Be9Mg2Ga (P-62m)

This crystal was derived from Be3Al (P-6m2; itself made from Be by substitution) by replacing Al by Mg, then replacing 33.3% of the Mg by Ga in an ordered pattern.

How was it computed?
The geometry is from PBEsol (420 eV cutoff) under symmetry constraints. Values from the machine-learned potential PET-OMAD-S follow a separate relaxation.

Computing times, on virtual CPUs of a shared Intel Xeon (Granite Rapids) server
Method | k-points | One run
PBEsol | 8×8×4 | 31 s on 1 CPU
r2SCAN | 8×8×4 | 19 s on 1 CPU
PET-OMAD-S | n/a | under 1 s on 1 CPU
One run is the wall time to compute the 12-atom cell from scratch, at fixed geometry with those k-points, plus any analysis of its bands, orbitals and charges, which differs between methods.

A machine-learned potential finds that this structure, once disturbed, distorts and gains at least 194 meV per atom. The density of states is a broadened average over interpolated bands, and can be 20% or more from the value at the Fermi level itself.

Where are the atoms?
The crystal is hexagonal, P-62m (No. 189), with a = 4.350 Å, c = 8.118 Å. Its sites are Be 1a (0, 0, 0), 2c (1/3, 2/3, 0), 6i (0, 0.3245, 0.210); Ga 1b (0, 0, 1/2); Mg 2d (1/3, 2/3, 1/2).

What does the calculation predict?
Formation energy (eV/atom): PBEsol gives 0.352, PET-OMAD-S gives 0.329
Volume per atom (Å³): PBEsol gives 11.08, PET-OMAD-S gives 10.93
Bulk modulus (GPa): PBEsol gives 84, PET-OMAD-S gives 88
Density of states within 0.4 eV of E_F (states/eV per atom): PBEsol gives 0.18
Shear modulus (GPa): PBEsol gives 61, PET-OMAD-S gives 53

It has no band gap in PBEsol.

What is known of its stability?
At 0 K, PBEsol finds it unstable, with imaginary vibration at the zone centre (down to 131i cm⁻¹). In PBEsol it is unstable against its elements.